Crystal record: Zn4HfSiO8 (I-4)

This crystal was modelled from Zn4GeSiO8 (I-4; itself made from Zn2SiO4 by substitution) by replacing Ge by Hf.

VASP relaxed the cell in PBEsol, with PBE PAW potentials (O, Si, Zn, Hf_pv), a 520 eV cutoff, Gaussian smearing of 0.02 eV. That geometry also served for the hybrid HSE06@PBE (GPAW) and mBJ (VASP). A copy was also relaxed with the machine-learned potential MACE-MPA-0.

Computing times, on virtual CPUs of a shared server
Method | k-points | One run
PBEsol (VASP) | 5×5×5 | not given
mBJ (VASP) | 5×5×5 | not given
HSE06@PBE (GPAW) | 3×3×3 | 6.1 min on 6 CPUs
MACE-MPA-0 | n/a | 1 s on 1 CPU
One run is the wall time to compute the 14-atom cell from scratch, at fixed geometry with those k-points, plus any analysis of its bands, orbitals and charges, which differs between methods.

{"space_group": "I-4 (No. 82)", "abc_angstrom": [7.154, 7.154, 6.784], "angles": [90, 90, 90], "sites": [["O", "8g", 0.0251, 0.1947, 0.6317], ["O", "8g", 0.023, 0.2796, 0.0871], ["Si", "2b", 0, 0, 0.5], ["Zn", "8g", 0.2467, 0.1377, 0.1382], ["Hf", "2c", 0, 0.5, 0.25]]}

Hf has 4 O at 1.93 Å; Zn has 4 O at 1.93 to 2.03 Å; Si has 4 O at 1.66 Å.

Band gap (eV): PBEsol gives 2.39, HSE06@PBE gives 4.28, mBJ gives 4.48
Formation energy (eV/atom): PBEsol gives −2.136, MACE-MPA-0 gives −2.204
Volume per atom (Å³): PBEsol gives 12.40, MACE-MPA-0 gives 12.92
Bulk modulus (GPa): MACE-MPA-0 gives 103
Harmonic-mean electron mass (m_e): PBEsol gives 0.334, mBJ gives 0.442

In PBEsol the gap is indirect; the valence edge is mainly O p; the conduction edge is mainly Zn s and O s.

At 0 K, MACE-MPA-0 finds no imaginary vibration at the zone centre.